Relaxed structures: La2Y2Sc2O9

One point defect at a time was put into La2Y2Sc2O9: O vacancy (site 6 of 9); Sc-on-Y antisite (7-fold site); Y-on-La antisite (site 1 of 2). The perfect cell has 30 atoms. Its lattice was held, and the atoms relaxed.

La2Y2Sc2O9 (Cm), relaxed in r2SCAN+rVV10:
{"group": "Cm", "cell": {"a": 18.546, "b": 3.803, "c": 5.846, "beta": 93.24}, "sites": [["La", "2a", 0.3882, 0.5, 0.7576], ["La", "2a", 0.4485, 0, 0.2473], ["O", "2a", 0.0021, 0, 0.0419], ["O", "2a", 0.0686, 0.5, 0.3801], ["O", "2a", 0.115, 0, 0.6718], ["O", "2a", 0.1568, 0.5, 0.0108], ["O", "2a", 0.225, 0, 0.3527], ["O", "2a", 0.2619, 0.5, 0.6421], ["O", "2a", 0.3186, 0, 0.9666], ["O", "2a", 0.3811, 0.5, 0.3521], ["O", "2a", 0.4597, 0, 0.6722], ["Sc", "2a", 0.0723, 0.5, 0.7299], ["Sc", "2a", 0.2254, 0, 0.7124], ["Y", "2a", 0.1103, 0, 0.2332], ["Y", "2a", 0.2665, 0.5, 0.2292]]}

A neutral O vacancy (site 6 of 9) in La2Y2Sc2O9 (Cm), 30-atom cell, relaxed in r2SCAN:
29
Lattice="0.3959 3.8804 -6.1508 -0.3959 3.8804 6.1508 9.1149 -1.9402 -0.6883" pbc="T T T"
La 2.18 3.859 -4.811
Sc 5.171 2.013 -4.706
O 7.227 1.978 -4.582
O 4.532 3.877 -4.186
O 8.062 3.879 -2.879
O 7.846 0.002 -2.766
O 5.171 1.966 -2.521
O 2.361 3.852 -2.437
Y 7.335 2.034 -1.952
Y 4.421 3.861 -1.755
La 1.128 1.936 -1.69
La 1.251 5.827 -1.712
O 6.467 3.876 -0.61
O 0.28 3.896 -0.485
O 3.115 1.985 0.062
O 3.099 5.789 0.078
Sc 7.572 0.006 1.264
La 1.846 3.891 1.295
Sc 7.444 3.877 1.282
Sc 4.755 1.868 1.444
O 6.813 1.905 1.596
O 4.328 3.885 1.843
O 0.477 1.943 1.956
O 0.361 5.818 2.011
O 4.738 1.914 3.65
O 2.015 3.91 3.664
Y 6.922 1.847 4.184
Y 4.072 3.894 4.207
O -0.117 3.864 5.643

A neutral O vacancy (site 6 of 9) in La2Y2Sc2O9 (Cm), 30-atom cell, relaxed in PBEsol:
29
Lattice="0.2611 3.8356 -5.9367 -0.2611 3.8356 5.9367 9.1264 -1.9178 -0.4639" pbc="T T T"
La 2.162 3.822 -4.595
Sc 5.146 1.974 -4.485
O 7.204 1.956 -4.3
O 4.471 3.831 -3.955
O 8.031 3.838 -2.624
O 7.83 0 -2.538
O 5.118 1.919 -2.331
O 2.277 3.813 -2.242
Y 7.247 2 -1.757
La 1.03 1.914 -1.552
Y 4.349 3.822 -1.587
La 1.14 5.758 -1.556
O 0.122 3.833 -0.352
O 6.379 3.836 -0.426
O 3.19 1.91 0.066
O 3.18 5.764 0.068
Sc 7.731 0.006 1.314
La 1.926 3.844 1.303
Sc 7.609 3.832 1.332
Sc 4.867 1.861 1.456
O 6.928 1.881 1.645
O 0.628 1.921 1.93
O 4.303 3.841 1.85
O 0.517 5.75 1.957
O 4.834 1.916 3.617
O 2.027 3.858 3.636
Y 6.975 1.837 4.18
Y 4.073 3.848 4.229
O -0.131 3.835 5.571

A neutral O vacancy (site 6 of 9) in La2Y2Sc2O9 (Cm), 30-atom cell, relaxed in r2SCAN+rVV10:
29
Lattice="0.1521 3.8028 -5.8441 -0.1521 3.8028 5.8441 9.2685 -1.9014 -0.2829" pbc="T T T"
La 2.183 3.796 -4.473
Sc 5.205 1.941 -4.357
O 7.265 1.937 -4.126
O 4.478 3.798 -3.833
O 8.128 3.806 -2.456
O 7.953 -0.001 -2.41
O 5.167 1.895 -2.213
O 2.251 3.786 -2.096
Y 7.278 1.968 -1.623
La 0.952 1.898 -1.466
Y 4.357 3.793 -1.462
La 1.047 5.708 -1.441
O 9.23 1.881 -0.51
O 6.398 3.805 -0.274
O 3.314 1.882 0.086
O 3.298 5.724 0.081
La 2.03 3.807 1.333
Sc 7.972 0.005 1.358
Sc 7.852 3.799 1.369
Sc 5.04 1.862 1.493
O 7.101 1.866 1.717
O 0.745 1.901 1.922
O 4.364 3.807 1.902
O 0.642 5.703 1.92
O 4.999 1.907 3.637
O 2.085 3.819 3.686
Y 7.117 1.837 4.229
Y 4.162 3.812 4.284
O 9.091 1.919 5.322

A neutral Sc-on-Y antisite (7-fold site) in La2Y2Sc2O9 (Cm), 30-atom cell, relaxed in r2SCAN:
30
Lattice="0.3959 3.8804 -6.1508 -0.3959 3.8804 6.1508 9.1149 -1.9402 -0.6883" pbc="T T T"
La 2.195 3.895 -4.796
O 4.71 3.752 -4.348
O 7.258 1.938 -4.22
O 7.851 -0.171 -2.742
O 7.82 4.048 -2.739
O 2.411 3.864 -2.488
Y 4.527 4.002 -1.972
Y 7.311 1.942 -1.925
La 1.147 1.915 -1.698
O 5.142 1.94 -1.711
La 1.161 5.844 -1.717
O 0.294 3.887 -0.545
O 3.431 5.825 -0.467
O 6.261 -0.57 -0.378
O 6.256 4.452 -0.374
O 2.854 1.937 0.368
O 6.791 1.941 0.941
Sc 5.032 5.818 0.861
Sc 4.766 1.94 1.317
La 1.806 3.865 1.332
Sc 7.443 3.884 1.341
Sc 7.426 -0.003 1.355
O 4.291 4.014 1.802
O 0.361 5.812 2.009
O 0.351 1.946 2.055
O 5.046 1.945 3.354
O 2.012 3.896 3.67
Y 4.132 3.759 4.187
Sc 6.918 1.939 4.481
O -0.186 3.874 5.713

A neutral Sc-on-Y antisite (7-fold site) in La2Y2Sc2O9 (Cm), 30-atom cell, relaxed in PBEsol:
30
Lattice="0.2611 3.8356 -5.9367 -0.2611 3.8356 5.9367 9.1264 -1.9178 -0.4639" pbc="T T T"
La 2.159 3.844 -4.608
O 4.597 3.723 -4.088
O 7.19 1.915 -3.952
O 7.831 -0.156 -2.516
O 7.815 3.988 -2.504
O 2.333 3.825 -2.317
Y 4.445 3.962 -1.783
La 1.053 1.896 -1.587
Y 7.252 1.917 -1.646
La 1.067 5.774 -1.589
O 5.092 1.918 -1.484
O 0.208 3.834 -0.465
O 3.404 5.753 -0.315
O 6.235 -0.536 -0.243
O 6.231 4.374 -0.238
O 2.935 1.917 0.369
O 6.906 1.918 0.979
Sc 5.08 5.751 0.983
Sc 4.855 1.918 1.299
La 1.91 3.828 1.317
Sc 7.569 -0.023 1.41
Sc 7.579 3.86 1.393
O 4.32 3.952 1.856
O 0.493 5.748 1.938
O 0.48 1.922 1.99
O 5.143 1.922 3.334
O 2.067 3.847 3.644
Y 4.188 3.709 4.166
Sc 6.992 1.918 4.439
O -0.18 3.838 5.596

A neutral Y-on-La antisite (site 1 of 2) in La2Y2Sc2O9 (Cm), 30-atom cell, relaxed in r2SCAN:
30
Lattice="0.3959 3.8804 -6.1508 -0.3959 3.8804 6.1508 9.1149 -1.9402 -0.6883" pbc="T T T"
La 2.196 3.868 -4.856
Sc 5.117 1.942 -4.583
O 7.141 1.937 -4.586
O 4.606 3.882 -4.233
O 8.013 0 -2.858
O 8.06 3.881 -2.891
O 5.103 1.95 -2.456
O 2.346 3.984 -2.46
Y 7.327 1.967 -1.933
Y 1.141 5.82 -1.808
Y 4.426 -0.02 -1.742
La 1.197 1.941 -1.735
Y 4.403 3.901 -1.719
O 6.455 -0.007 -0.602
O 6.467 3.887 -0.615
O 0.317 3.978 -0.546
O 3.187 1.955 0.025
O 3.162 5.807 0.037
Sc 7.492 -0.001 1.221
Sc 7.494 3.881 1.236
La 1.797 3.892 1.296
O 6.754 1.944 1.545
Sc 4.731 1.939 1.564
O 0.423 1.938 1.936
O 4.219 3.879 1.931
O 0.44 5.823 1.989
O 4.756 1.931 3.685
O 1.957 3.776 3.693
Y 6.946 1.914 4.225
O -0.065 3.781 5.605

A neutral Y-on-La antisite (site 1 of 2) in La2Y2Sc2O9 (Cm), 30-atom cell, relaxed in PBEsol:
30
Lattice="0.2611 3.8356 -5.9367 -0.2611 3.8356 5.9367 9.1264 -1.9178 -0.4639" pbc="T T T"
La 2.158 3.819 -4.64
Sc 5.112 1.917 -4.402
O 7.15 1.911 -4.289
O 4.519 3.838 -4.012
O 7.978 0 -2.587
O 8.009 3.836 -2.621
O 5.081 1.923 -2.305
O 2.254 3.928 -2.277
Y 7.244 1.941 -1.711
Y 1.04 5.752 -1.688
La 1.106 1.919 -1.578
Y 4.331 3.853 -1.583
O 6.346 -0.005 -0.396
O 6.355 3.84 -0.414
O 0.185 3.952 -0.419
O 3.243 1.924 0.037
O 3.209 5.747 0.068
Sc 7.63 -0.001 1.304
Sc 7.656 3.837 1.31
La 1.893 3.852 1.301
Sc 4.857 1.919 1.527
O 6.896 1.925 1.633
O 0.552 1.917 1.891
O 4.256 3.834 1.929
O 0.587 5.754 1.978
O 4.854 1.913 3.628
O 1.998 3.743 3.664
Y 6.995 1.895 4.229
Y 4.084 3.82 4.346
O -0.069 3.717 5.52

A neutral Y-on-La antisite (site 1 of 2) in La2Y2Sc2O9 (Cm), 30-atom cell, relaxed in r2SCAN+rVV10:
30
Lattice="0.1521 3.8028 -5.8441 -0.1521 3.8028 5.8441 9.2685 -1.9014 -0.2829" pbc="T T T"
La 2.165 3.784 -4.518
Sc 5.189 1.895 -4.308
O 7.243 1.885 -4.136
O 4.507 3.808 -3.884
O 8.083 3.802 -2.457
O 8.08 0.001 -2.413
O 5.153 1.902 -2.211
O 2.221 3.9 -2.126
Y 7.276 1.92 -1.551
Y 0.943 5.703 -1.613
La 1.03 1.902 -1.465
Y 4.34 3.818 -1.485
O 6.364 3.802 -0.254
O 0.042 3.96 -0.295
O 6.366 0.002 -0.236
O 3.341 1.903 0.062
O 3.335 5.703 0.109
La 2.005 3.821 1.329
Sc 7.845 0 1.375
Sc 7.917 3.803 1.359
Sc 5.043 1.908 1.526
O 7.095 1.918 1.705
O 0.641 1.901 1.857
O 4.342 3.798 1.961
O 0.716 5.705 1.994
O 5.029 1.901 3.633
O 2.07 3.706 3.72
Y 7.136 1.883 4.294
Y 4.193 3.788 4.361
O -0.103 3.644 5.551
